Computed properties of RbMgBiCl6 (P312)

The starting structure is a calculated one from the Alexandria database (agm005073668).

Method
We optimised the atoms and lattice with plane-wave HSE06 in VASP, keeping the symmetry. For comparison we relaxed it with r2SCAN (VASP) and the machine-learned potential MACE-MPA-0.

Computing times, on virtual CPUs of a shared Intel Xeon server
Method | k-points | One run
HSE06 (VASP) | 2×2×2 | 4.1 min on 1 CPU
r2SCAN (VASP) | 4×4×4 | 2.7 min on 1 CPU
SCAN (VASP) | 4×4×4 | 6.1 min on 1 CPU
r2SCAN0 (VASP) | 2×2×2 | 93 s on 2 CPUs
HSE06+BSE (VASP) | 4×4×3 | 19 min on 16 CPUs
MACE-MPA-0 | n/a | under 1 s on 1 CPU
One run is the wall time to compute the 9-atom cell from scratch, at fixed geometry with those k-points, plus any analysis of its bands, orbitals and charges, which differs between methods. Semilocal runs correct the energies, forces and stresses of HSE06 (VASP) for a coarse k-mesh, and a single run's time leaves them out. The time of a method with +BSE in its name includes its semilocal bands and screening, but not the run whose gap it borrows.

Spin-orbit coupling is left out of the properties listed below, though the crystal holds Bi. Optical values are for the mean permittivity over polarisations, from direct transitions, broadened by 0.1 eV or more, and lack excitons, local fields and phonons. They have a k-mesh of their own (6×6×6), which can leave them a few per cent off. For HSE06 they come from its own bands, often on a coarser mesh. The onset of absorption is not the band gap. In tests on known crystals, it was typically 23% too low in PBEsol and 8% too low in r2SCAN, but 9% too high with the hybrid HSE06. In tests on transparent crystals, the index at 589 nm was typically 11% too high in PBEsol and 6% too high in r2SCAN, and 3 or 4% off with the hybrid HSE06. The HSE06 k-mesh is coarse, which can put its gap about 0.1 eV off.

Structure
data_RbMgBiCl6
_symmetry_space_group_name_H-M 'P312'
_symmetry_Int_Tables_number 149
_cell_length_a 6.844
_cell_length_b 6.844
_cell_length_c 7.274
_cell_angle_alpha 90
_cell_angle_beta 90
_cell_angle_gamma 120
loop_
_atom_site_label
_atom_site_fract_x
_atom_site_fract_y
_atom_site_fract_z
Mg1 0.6667 0.3333 0.5
Cl1 0.383 0.022 0.2969
Rb1 0 0 0
Bi1 0.3333 0.6667 0.5

Rb has 6 Cl at 3.34 Å; Mg has 6 Cl at 2.52 Å; Bi has 6 Cl at 2.72 Å.

Stability
At 0 K, PBEsol in the program VASP finds no imaginary vibration at the zone centre, though local-orbital PBEsol+D3(BJ) in the program SIESTA finds a vibration that is very soft or unstable.

Properties
Property | HSE06 | r2SCAN | MACE-MPA-0
Band gap (eV) | 4.97 | 4.41 | n/a
Formation energy (eV/atom) | −1.610 | −1.750 | −1.674
Volume per atom (Å³) | 32.79 | 32.16 | 34.18
Onset of strong absorption (10 per μm), in eV | 5.12 | 4.53 | n/a
Reflectance at 589 nm (%) | 7.7 | 9.0 | n/a
Refractive index at 589 nm | 1.76 | 1.86 | n/a

In HSE06 the gap is indirect; the conduction edge is mainly Bi p and Cl p. LDA in the program GPAW disagrees on the volume per atom, giving 29.09 Å³. Excitons were added by the Bethe-Salpeter equation (HSE06+BSE, in VASP), on PBEsol bands moved rigidly to the gap of HSE06. In tests, such excitons' binding energies lay up to 35% above those of published calculations. The ions are held still. In a polar crystal their screening weakens the real binding, at times severalfold if it is well under 1 eV. The equation's k-mesh and limited bands can put its refractive index 5% off, or 10% near the absorption edge. HSE06's gap is often 1 to 3 eV too narrow in a wide-gap crystal, and about 1 eV in a thin film, which puts the excitons too low by as much, and an index up to 15% too high. In HSE06+BSE, the lowest direct exciton's binding energy is 1.36 eV, the lowest bright exciton's energy is 3.76 eV, the onset of strong absorption is 3.74 eV and the mean refractive index at 589 nm is 1.96. The binding energy counts from the smallest direct gap, and that exciton is bright.